Relaxed structures: MgZn7O8

In MgZn7O8, one Zn atom in 14 (site 3 of 4) was replaced by Al, Ga or Ag. All runs used one cell of 32 atoms, in which the atoms and the lattice relaxed.

Al substituting for Zn (site 3 of 4) in MgZn7O8 (Amm2), 1 in 14, relaxed in PBEsol:
32
Lattice="-6.4458 0 0 -3.2229 -6.435 4.5456 3.2229 6.4301 4.5387" pbc="T T T"
Zn -6.446 -1.59 1.125
Zn -3.223 -1.597 1.132
Zn -3.223 1.565 1.128
Zn 0 1.567 1.132
O -6.446 -3.189 2.29
O -3.223 -3.2 2.318
O -6.446 -0.012 2.3
O -3.223 -0.008 2.323
Zn -8.043 -3.237 3.426
Zn -4.848 -3.237 3.426
Mg -4.846 0.001 3.414
Mg -1.6 0.001 3.414
Zn -1.602 3.223 3.403
Zn 1.602 3.223 3.403
O -8.058 -4.851 4.539
O -4.834 -4.851 4.539
O -4.834 1.619 4.53
O -1.612 1.619 4.53
O -1.611 4.828 4.529
O 1.611 4.828 4.529
O -4.969 -1.596 4.645
O -1.477 -1.596 4.645
Al -6.446 -1.627 5.686
Zn -3.223 -1.626 5.7
Zn 0 1.646 5.673
Zn -3.223 1.651 5.674
O -6.446 -3.102 6.71
O -6.446 -0.136 6.697
O -3.223 -3.234 6.794
O -3.223 0.007 6.775
Zn -4.826 -0.013 7.923
Zn -1.62 -0.013 7.923

Ga substituting for Zn (site 3 of 4) in MgZn7O8 (Amm2), 1 in 14, relaxed in PBEsol:
32
Lattice="-6.4635 0 0 -3.2318 -6.4508 4.556 3.2318 6.4476 4.5514" pbc="T T T"
Zn -6.464 -1.596 1.132
Zn -3.232 -1.6 1.135
Zn -3.232 1.569 1.123
Zn 0 1.586 1.135
O -6.464 -3.205 2.286
O -3.232 -3.211 2.304
O -6.463 -0.006 2.297
O -3.232 -0.004 2.309
O 0 3.212 2.268
Zn -8.071 -3.251 3.415
Zn -4.856 -3.251 3.415
Mg -4.853 0.011 3.403
Mg -1.61 0.011 3.403
Zn -1.599 3.228 3.43
Zn 1.599 3.228 3.43
O -4.846 1.613 4.546
O -1.617 1.613 4.546
O -1.616 4.841 4.548
O 1.616 4.841 4.548
O -8.082 -4.851 4.552
O -4.845 -4.851 4.552
O -4.92 -1.603 4.607
O -1.543 -1.603 4.607
Ga -6.464 -1.63 5.7
Zn -3.232 -1.629 5.722
Zn -3.232 1.641 5.69
Zn 0 1.652 5.68
O -6.464 -3.168 6.777
O -6.464 -0.073 6.765
O -3.232 0.005 6.808
Zn -4.831 -0.007 7.963
Zn -1.633 -0.007 7.963

Ag substituting for Zn (site 3 of 4) in MgZn7O8 (Amm2), 1 in 14, spin-polarized, relaxed in PBEsol:
32
Lattice="-6.4603 0 0 -3.2301 -6.4496 4.5975 3.2301 6.4499 4.598" pbc="T T T"
Zn -6.46 -1.602 1.146
Zn -3.23 -1.599 1.16
O -3.23 0.02 2.253
O 0 0.015 2.277
O 0 3.224 2.317
O -3.23 3.07 2.47
Zn -4.832 -3.242 3.404
Zn -1.629 -3.242 3.404
Mg -4.833 0.026 3.389
Mg -1.627 0.026 3.389
Zn -1.59 3.212 3.505
Zn 1.59 3.212 3.505
O -4.699 -1.611 4.456
O -1.762 -1.611 4.456
O -8.065 -4.805 4.606
O -4.855 -4.805 4.606
O -4.855 1.573 4.619
O -1.605 1.573 4.619
O -1.61 4.838 4.611
O 1.61 4.838 4.611
Zn -6.46 -4.806 5.745
Zn -3.23 -4.823 5.732
Ag -6.46 -1.61 5.739
Zn -3.23 -1.63 5.748
Zn -3.23 1.598 5.742
Zn 0 1.586 5.75
O 0 3.214 6.849
O -3.23 -0.017 6.906
O -3.23 3.218 6.878
O 0 0.144 7.061
Zn -4.815 0.01 8.088
Zn -1.645 0.01 8.088
